InAl3Te4 (P63mc)

The starting structure is a calculated one, made by putting other elements into a structure from the Materials Project or the Crystallography Open Database and relaxing it with the learned potential PET-OMat.

The geometry is from r2SCAN+D3(BJ) (VASP, 450 eV cutoff) under symmetry constraints. Single-point runs followed with the hybrid HSE06+D3(BJ) (VASP). Values from rev-vdW-DF2 (VASP) follow a separate relaxation.

Computing times, on virtual CPUs of a shared AMD EPYC server
Method | k-points | One run
r2SCAN+D3(BJ) (VASP) | 7×7×1 | 4.6 min on 2 CPUs
rev-vdW-DF2 (VASP) | 7×7×1 | 2.6 min on 6 CPUs
SCAN (VASP) | 7×7×1 | 45 min on 1 CPU
TASK (VASP) | 7×7×1 | 41 min on 1 CPU
B1WC (VASP) | 4×4×1 | 2.5 min on 12 CPUs
HSE06+D3(BJ) (VASP) | 4×4×1 | 3.9 min on 12 CPUs
One run is the wall time to compute the 16-atom cell from scratch, at fixed geometry with those k-points, plus any analysis of its bands, orbitals and charges, which differs between methods.

Spin-orbit coupling is left out of the properties listed below, though the crystal holds Te. Optical values are for the mean permittivity over polarisations, from direct transitions, broadened by 0.1 eV or more, and lack excitons, local fields and phonons. They have a k-mesh of their own (10×10×2), which can leave them a few per cent off. For HSE06+D3(BJ) they come from the transitions of r2SCAN+D3(BJ), all moved by the difference between the direct gaps, which can jump by a few tenths of an eV where that gap changes its k-point or its bands. The onset of absorption is not the band gap. In tests on known crystals, it was typically 23% too low in PBEsol and 8% too low in r2SCAN, but 9% too high with the hybrid HSE06.

The crystal is hexagonal (P63mc). Its primitive cell in extended XYZ format, in Å:
16
Lattice="4.1298 0 0 -2.0649 3.5765 0 0 0 35.005" pbc="T T T"
Al 0 0 2.616
Al 0 0 20.119
Al 0 2.384 8.699
Al 2.065 1.192 26.201
Al 0 2.384 11.253
Al 2.065 1.192 28.755
In 0 0 34.973
In 0 0 17.471
Te 0 0 7.457
Te 0 0 24.959
Te 0 0 12.485
Te 0 0 29.987
Te 0 2.384 3.851
Te 2.065 1.192 21.353
Te 0 2.384 33.489
Te 2.065 1.192 15.987

Band gap (eV): r2SCAN+D3(BJ) gives 1.09, HSE06+D3(BJ) gives 1.39, rev-vdW-DF2 gives 0.72
Formation energy (eV/atom): r2SCAN+D3(BJ) gives −0.424, rev-vdW-DF2 gives −0.345
Volume per atom (Å³): r2SCAN+D3(BJ) gives 32.31, rev-vdW-DF2 gives 32.43
Onset of strong absorption (10 per μm), in eV: r2SCAN+D3(BJ) gives 2.75, HSE06+D3(BJ) gives 2.93, rev-vdW-DF2 gives 2.32

In r2SCAN+D3(BJ) the gap is indirect; the valence edge is mainly Te p. PBEsol+D3(BJ) in the program GPAW disagrees on the volume per atom, giving 29.69 Å³.

At 0 K, the machine-learned potential MACE-MPA-0+D3(BJ) finds no imaginary vibration in a supercell of 64 atoms.